Relaxed structures: Cs2MnF5

In Cs2MnF5, one Mn atom in 4 was replaced by Co or Cd. All runs used one cell of 32 atoms, in which the atoms and the lattice relaxed.

Cs2MnF5 (P4/mmm), spin-polarized, not the ground state, relaxed in r2SCAN (our DFT code):
{"group": "P4/mmm", "cell": {"a": 6.37, "c": 4.272}, "sites": [["Cs", "2e", 0, 0.5, 0.5], ["F", "1b", 0, 0, 0.5], ["F", "4j", 0.2066, 0.2066, 0], ["Mn", "1a", 0, 0, 0]]}

Cs2MnF5 (P4/mmm), spin-polarized, not the ground state, relaxed in PBEsol+U (our DFT code):
{"group": "P4/mmm", "cell": {"a": 6.328, "c": 4.265}, "sites": [["Cs", "2e", 0, 0.5, 0.5], ["F", "1b", 0, 0, 0.5], ["F", "4j", 0.209, 0.209, 0], ["Mn", "1a", 0, 0, 0]]}

Cs2MnF5 (P4/mmm), spin-polarized, not the ground state, relaxed in r2SCAN+rVV10 (our DFT code):
{"group": "P4/mmm", "cell": {"a": 6.279, "c": 4.252}, "sites": [["Cs", "2e", 0, 0.5, 0.5], ["F", "1b", 0, 0, 0.5], ["F", "4j", 0.2093, 0.2093, 0], ["Mn", "1a", 0, 0, 0]]}

Cs2MnF5 (P4/mmm), spin-polarized, not the ground state, relaxed in HSE03 (our DFT code):
{"group": "P4/mmm", "cell": {"a": 6.467, "c": 4.285}, "sites": [["Cs", "2e", 0, 0.5, 0.5], ["F", "1b", 0, 0, 0.5], ["F", "4j", 0.2032, 0.2032, 0], ["Mn", "1a", 0, 0, 0]]}

Co substituting for Mn in Cs2MnF5 (P4/mmm), 1 in 4, spin-polarized, not the ground state, relaxed in r2SCAN (our DFT code) (doubtful: the run may have ended in a false, metastable or unconverged electronic or spin state):
{"group": "I4/mmm", "cell": {"a": 9.132, "c": 16.576}, "sites": [["Co", "2a", 0, 0, 0], ["Cs", "16m", 0.2443, 0.2443, 0.1225], ["F", "4e", 0, 0, 0.1272], ["F", "4e", 0, 0, 0.3786], ["F", "8i", 0, 0.2133, 0], ["F", "8j", 0, 0.2017, 0.5], ["F", "16n", 0, 0.2026, 0.253], ["Mn", "2b", 0, 0, 0.5], ["Mn", "4e", 0, 0, 0.252]]}

Co substituting for Mn in Cs2MnF5 (P4/mmm), 1 in 4, spin-polarized, not the ground state, relaxed in PBEsol (VASP):
{"group": "I4/mmm", "cell": {"a": 8.974, "c": 16.579}, "sites": [["Co", "2a", 0, 0, 0], ["Cs", "16m", 0.248, 0.248, 0.1222], ["F", "4e", 0, 0, 0.1146], ["F", "4e", 0, 0, 0.3719], ["F", "8i", 0, 0.2071, 0], ["F", "8j", 0, 0.2072, 0.5], ["F", "16n", 0, 0.2064, 0.2455], ["Mn", "2b", 0, 0, 0.5], ["Mn", "4e", 0, 0, 0.2464]]}

Co substituting for Mn in Cs2MnF5 (P4/mmm), 1 in 4, spin-polarized, not the ground state, relaxed in PBEsol+U (our DFT code):
{"group": "I4/mmm", "cell": {"a": 9.095, "c": 16.577}, "sites": [["Co", "2a", 0, 0, 0], ["Cs", "16m", 0.2384, 0.2384, 0.1219], ["F", "4e", 0, 0, 0.1314], ["F", "4e", 0, 0, 0.3874], ["F", "8i", 0, 0.2208, 0], ["F", "8j", 0, 0.2006, 0.5], ["F", "16n", 0, 0.2042, 0.2584], ["Mn", "2b", 0, 0, 0.5], ["Mn", "4e", 0, 0, 0.2554]]}

Co substituting for Mn in Cs2MnF5 (P4/mmm), 1 in 4, spin-polarized, not the ground state, relaxed in r2SCAN+rVV10 (our DFT code) (doubtful: the run may have ended in a false, metastable or unconverged electronic or spin state):
{"group": "I4/mmm", "cell": {"a": 9.004, "c": 16.499}, "sites": [["Co", "2a", 0, 0, 0], ["Cs", "16m", 0.2448, 0.2448, 0.1226], ["F", "4e", 0, 0, 0.1273], ["F", "4e", 0, 0, 0.3785], ["F", "8i", 0, 0.2161, 0], ["F", "8j", 0, 0.2043, 0.5], ["F", "16n", 0, 0.2052, 0.253], ["Mn", "2b", 0, 0, 0.5], ["Mn", "4e", 0, 0, 0.2519]]}

Cd substituting for Mn in Cs2MnF5 (P4/mmm), 1 in 4, spin-polarized, not the ground state, relaxed in r2SCAN (our DFT code):
{"group": "I4/mmm", "cell": {"a": 9.217, "c": 16.677}, "sites": [["Cd", "2a", 0, 0, 0], ["Cs", "16m", 0.2418, 0.2418, 0.122], ["F", "4e", 0, 0, 0.1373], ["F", "4e", 0, 0, 0.3855], ["F", "8i", 0, 0.2384, 0], ["F", "8j", 0, 0.1975, 0.5], ["F", "16n", 0, 0.2003, 0.2599], ["Mn", "2b", 0, 0, 0.5], ["Mn", "4e", 0, 0, 0.2581]]}

Cd substituting for Mn in Cs2MnF5 (P4/mmm), 1 in 4, spin-polarized, not the ground state, relaxed in PBEsol (VASP):
{"group": "I4/mmm", "cell": {"a": 9.118, "c": 16.608}, "sites": [["Cd", "2a", 0, 0, 0], ["Cs", "16m", 0.2423, 0.2423, 0.1214], ["F", "4e", 0, 0, 0.1383], ["F", "4e", 0, 0, 0.383], ["F", "8i", 0, 0.2414, 0], ["F", "8j", 0, 0.2007, 0.5], ["F", "16n", 0, 0.2025, 0.2598], ["Mn", "2b", 0, 0, 0.5], ["Mn", "4e", 0, 0, 0.2585]]}

Cd substituting for Mn in Cs2MnF5 (P4/mmm), 1 in 4, spin-polarized, not the ground state, relaxed in PBEsol+U (our DFT code):
{"group": "I4/mmm", "cell": {"a": 9.151, "c": 16.744}, "sites": [["Cd", "2a", 0, 0, 0], ["Cs", "16m", 0.2399, 0.2399, 0.122], ["F", "4e", 0, 0, 0.1359], ["F", "4e", 0, 0, 0.3891], ["F", "8i", 0, 0.2402, 0], ["F", "8j", 0, 0.199, 0.5], ["F", "16n", 0, 0.203, 0.2612], ["Mn", "2b", 0, 0, 0.5], ["Mn", "4e", 0, 0, 0.2583]]}

Cd substituting for Mn in Cs2MnF5 (P4/mmm), 1 in 4, spin-polarized, not the ground state, relaxed in r2SCAN+rVV10 (our DFT code):
{"group": "I4/mmm", "cell": {"a": 9.088, "c": 16.585}, "sites": [["Cd", "2a", 0, 0, 0], ["Cs", "16m", 0.2423, 0.2423, 0.1221], ["F", "4e", 0, 0, 0.1373], ["F", "4e", 0, 0, 0.3846], ["F", "8i", 0, 0.2413, 0], ["F", "8j", 0, 0.2002, 0.5], ["F", "16n", 0, 0.2029, 0.2596], ["Mn", "2b", 0, 0, 0.5], ["Mn", "4e", 0, 0, 0.258]]}

Cd substituting for Mn in Cs2MnF5 (P4/mmm), 1 in 4, spin-polarized, not the ground state, relaxed in HSE03 (our DFT code):
{"group": "I4/mmm", "cell": {"a": 9.337, "c": 16.961}, "sites": [["Cd", "2a", 0, 0, 0], ["Cs", "16m", 0.24, 0.24, 0.1221], ["F", "4e", 0, 0, 0.1356], ["F", "4e", 0, 0, 0.3927], ["F", "8i", 0, 0.2363, 0], ["F", "8j", 0, 0.1931, 0.5], ["F", "16n", 0, 0.1977, 0.261], ["Mn", "2b", 0, 0, 0.5], ["Mn", "4e", 0, 0, 0.2568]]}
